Relaxed structures: WMo7

In WMo7, every W atom was replaced by Ru or Ta. Each began in the structure of WMo7, and the atoms and the lattice relaxed within its symmetry.

RuMo7 (P2/m), relaxed in PBE (GPAW):
{"group": "P2/m", "cell": {"a": 2.735, "b": 8.87, "c": 5.209, "beta": 100.26}, "sites": [["Mo", "1a", 0, 0, 0], ["Mo", "1b", 0, 0.5, 0], ["Mo", "1h", 0.5, 0.5, 0.5], ["Mo", "4o", 0.2394, 0.2483, 0.7501], ["Ru", "1g", 0.5, 0, 0.5]]}
